Relaxed structures: Ti2Sn2S5Se3

In Ti2Sn2S5Se3, a fraction x of the Ti atoms was replaced by Hf. Every composition used one cell of 12 atoms with 2 of these sites, and the atoms and the lattice relaxed.

HfTiSn2S5Se3 (Pm), relaxed in rev-vdW-DF2 (VASP):
{"group": "Pm", "cell": {"a": 6.5, "b": 3.628, "c": 11.793, "beta": 90.89}, "sites": [["Hf", "1a", 0.0041, 0, 0.9921], ["S", "1a", 0.3032, 0, 0.3785], ["S", "1a", 0.3283, 0, 0.872], ["S", "1b", 0.1546, 0.5, 0.1198], ["S", "1b", 0.1546, 0.5, 0.6214], ["S", "1b", 0.8331, 0.5, 0.8739], ["Se", "1a", 0.6738, 0, 0.1358], ["Se", "1a", 0.6845, 0, 0.6314], ["Se", "1b", 0.8505, 0.5, 0.3716], ["Sn", "1b", 0.4938, 0.5, 0.0004], ["Sn", "1b", 0.5025, 0.5, 0.4927], ["Ti", "1a", 0.0169, 0, 0.5103]]}
